Hexagonal WSbCl from first principles

WSbCl was built from WAsCl (P-6m2; itself made from WSe2 by substitution) by replacing As by Sb.

Method
The geometry is from PBE+D3(BJ) (VASP, 450 eV cutoff) under symmetry constraints. Single-point runs followed with r2SCAN+rVV10 (VASP).

Computing times, on virtual CPUs of a shared server
Method | k-points | One run
PBE+D3(BJ) (VASP) | 15×15×3 | 1.9 min on 1 CPU
r2SCAN+rVV10 (VASP) | 15×15×3 | 8.8 min on 1 CPU
One run is the wall time to compute the 6-atom cell from scratch, at fixed geometry with those k-points, plus any analysis of its bands, orbitals and charges, which differs between methods.

A machine-learned potential finds that this structure, once disturbed, distorts and gains at least 234 meV per atom. The density of states is a broadened average over interpolated bands, and can be 20% or more from the value at the Fermi level itself.

Properties
Method | Formation energy (eV/atom) | Volume per atom (Å³) | Density of states at E_F (states/eV per atom)
PBE+D3(BJ) | 0.193 | 20.20 | 0.71
r2SCAN+rVV10 | n/a | n/a | 0.61

It has no band gap in PBE+D3(BJ), and the states at the Fermi level are mainly W d.

Stability
In PBE+D3(BJ) it is unstable against its elements.

Structure
The crystal is hexagonal (P-6m2). Its primitive cell in extended XYZ format, in Å:
6
Lattice="3.1167 0 0 -1.5584 2.6992 0 0 0 14.4047" pbc="T T T"
Cl 0 0 9.015
Cl 0 0 5.389
Sb 0 1.799 2.168
Sb 0 1.799 12.237
W 0 1.799 7.202
W 0 0 0